Crystal record: LaAl2Pb2 (P-3m1)

The starting structure is that of LaAl2Ge2 (P-3m1), with Ge replaced by Pb.

VASP relaxed the cell in PBE, with PBE PAW potentials (Al, La, Pb_d), a 450 eV cutoff, Gaussian smearing of 0.1 eV. A copy was also relaxed with the machine-learned potential SevenNet-0.

Computing times, on virtual CPUs of a shared server
Method | k-points | One run
PBE (VASP) | 9×9×6 | 2.4 min on 1 CPU
SevenNet-0 | n/a | under 1 s on 1 CPU
One run is the wall time to compute the 5-atom cell from scratch, at fixed geometry with those k-points, plus any analysis of its bands, orbitals and charges, which differs between methods.

The density of states is a broadened average over interpolated bands, and can be 20% or more from the value at the Fermi level itself.

data_LaAl2Pb2
_symmetry_space_group_name_H-M 'P-3m1'
_symmetry_Int_Tables_number 164
_cell_length_a 4.965
_cell_length_b 4.965
_cell_length_c 6.795
_cell_angle_alpha 90
_cell_angle_beta 90
_cell_angle_gamma 120
loop_
_atom_site_label
_atom_site_fract_x
_atom_site_fract_y
_atom_site_fract_z
Al1 0.6667 0.3333 0.2613
La1 0 0 0
Pb1 0.3333 0.6667 0.3103

At 0 K, PBE finds no imaginary vibration at the zone centre.

Property | PBE | SevenNet-0
Formation energy (eV/atom) | −0.116 | −0.153
Volume per atom (Å³) | 29.01 | 28.75
Bulk modulus (GPa) | 45 | 43
Density of states at E_F (states/eV per atom) | 0.48 | n/a
Shear modulus (GPa) | 24 | 13
Highest phonon at Γ (cm⁻¹) | 237 | 223

It has no band gap in PBE, and the states at the Fermi level are mainly La d and Pb p. Local-orbital LDA in the program CP2K disagrees on the volume per atom, giving 26.66 Å³.